Relaxed structures: Nb2Mn3Au

In Nb2Mn3Au, every Nb atom was replaced by Ti, V, Ta or W. Each began in the structure of Nb2Mn3Au, and the atoms and the lattice relaxed within its symmetry.

Nb2Mn3Au (P63/mmc), relaxed in PBEsol:
{"group": "P6_3/mmc", "cell": {"a": 4.81, "c": 8.247}, "sites": [["Au", "2a", 0, 0, 0], ["Mn", "6h", 0.1812, 0.3623, 0.75], ["Nb", "4f", "1/3", "2/3", 0.0722]]}

Ti2Mn3Au (P63/mmc), relaxed in r2SCAN:
{"group": "P6_3/mmc", "cell": {"a": 4.696, "c": 8.541}, "sites": [["Au", "2a", 0, 0, 0], ["Mn", "6h", 0.1765, 0.353, 0.75], ["Ti", "4f", "1/3", "2/3", 0.0836]]}

Ti2Mn3Au (P63/mmc), relaxed in HSE06:
{"group": "P6_3/mmc", "cell": {"a": 4.629, "c": 8.799}, "sites": [["Au", "2a", 0, 0, 0], ["Mn", "6h", 0.1729, 0.3458, 0.75], ["Ti", "4f", "1/3", "2/3", 0.093]]}

V2Mn3Au (P63/mmc), relaxed in r2SCAN:
{"group": "P6_3/mmc", "cell": {"a": 4.639, "c": 8.217}, "sites": [["Au", "2a", 0, 0, 0], ["Mn", "6h", 0.1789, 0.3578, 0.75], ["V", "4f", "1/3", "2/3", 0.0785]]}

V2Mn3Au (P63/mmc), relaxed in HSE06:
{"group": "P6_3/mmc", "cell": {"a": 4.556, "c": 8.474}, "sites": [["Au", "2a", 0, 0, 0], ["Mn", "6h", 0.1748, 0.3495, 0.75], ["V", "4f", "1/3", "2/3", 0.0881]]}

Ta2Mn3Au (P63/mmc), relaxed in HSE06:
{"group": "P6_3/mmc", "cell": {"a": 4.735, "c": 8.629}, "sites": [["Au", "2a", 0, 0, 0], ["Mn", "6h", 0.1754, 0.3507, 0.75], ["Ta", "4f", "1/3", "2/3", 0.0851]]}

W2Mn3Au (P63/mmc), spin-polarized, relaxed in r2SCAN (doubtful):
{"group": "P6_3/mmc", "cell": {"a": 4.774, "c": 8.126}, "sites": [["Au", "2a", 0, 0, 0], ["Mn", "6h", 0.1802, 0.3605, 0.75], ["W", "4f", "1/3", "2/3", 0.0702]]}

W2Mn3Au (P63/mmc), spin-polarized, relaxed in HSE06 (doubtful):
{"group": "P6_3/mmc", "cell": {"a": 5.109, "c": 8.207}, "sites": [["Au", "2a", 0, 0, 0], ["Mn", "6h", 0.1722, 0.3445, 0.75], ["W", "4f", "1/3", "2/3", 0.0545]]}

V2Mn3Au (P63/mmc), held on the lattice of Nb2Mn3Au, relaxed in PBEsol:
{"group": "P6_3/mmc", "cell": {"a": 4.81, "c": 8.247}, "sites": [["Au", "2a", 0, 0, 0], ["Mn", "6h", 0.1823, 0.3646, 0.75], ["V", "4f", "1/3", "2/3", 0.076]]}

V2Mn3Au (P63/mmc), held on the lattice of Nb2Mn3Au, relaxed in r2SCAN:
{"group": "P6_3/mmc", "cell": {"a": 4.824, "c": 8.348}, "sites": [["Au", "2a", 0, 0, 0], ["Mn", "6h", 0.1817, 0.3635, 0.75], ["V", "4f", "1/3", "2/3", 0.0787]]}

V2Mn3Au (P63/mmc), held on the lattice of Nb2Mn3Au, relaxed in HSE06:
{"group": "P6_3/mmc", "cell": {"a": 4.728, "c": 8.671}, "sites": [["Au", "2a", 0, 0, 0], ["Mn", "6h", 0.1753, 0.3507, 0.75], ["V", "4f", "1/3", "2/3", 0.0924]]}
